Crystal record: Zr6Au2Cu (C2/m)

The starting structure is that of Zr2Au (I4/mmm), with 1/3 of the Au replaced by Cu in one ordered arrangement.

How was it computed?
We optimised the atoms and lattice with plane-wave PBE in VASP, keeping the symmetry. For comparison we relaxed it with the machine-learned potential SevenNet-0.

Computing times, on virtual CPUs of a shared server
Method | k-points | One run
PBE (VASP) | 8×8×6 | 3.6 min on 8 CPUs
SevenNet-0 | n/a | under 1 s on 1 CPU
One run is the wall time to compute the 9-atom cell from scratch, at fixed geometry with those k-points, plus any analysis of its bands, orbitals and charges, which differs between methods.

The density of states is a broadened average over interpolated bands, and can be 20% or more from the value at the Fermi level itself. The k-mesh alone can make changes of about 3% in the density of states, so its trend here is hardly resolved.

Where are the atoms?
The crystal is monoclinic (C2/m). Its primitive cell in fractional coordinates:
a, b, c = 7.327, 7.327, 6.252 Å; α, β, γ = 110.56°, 110.56°, 36.87°
Cu 0.5 0.5 0
Zr 0.0532 0.0532 0.3164
Zr 0.9468 0.9468 0.6836
Zr 0.3883 0.3883 0.3183
Zr 0.2826 0.2826 0.6817
Zr 0.7174 0.7174 0.3183
Zr 0.6117 0.6117 0.6817
Au 0.8355 0.8355 0.0018
Au 0.1645 0.1645 0.9982

What does the calculation predict?
Property | PBE | SevenNet-0
Formation energy (eV/atom) | −0.332 | −0.312
Volume per atom (Å³) | 20.79 | 20.85
Bulk modulus (GPa) | n/a | 112
Density of states at E_F (states/eV per atom) | 0.59 | n/a

It has no band gap in PBE, and the states at the Fermi level are mainly Zr d.

What is known of its stability?
At 0 K, SevenNet-0 finds no imaginary vibration in a supercell of 72 atoms.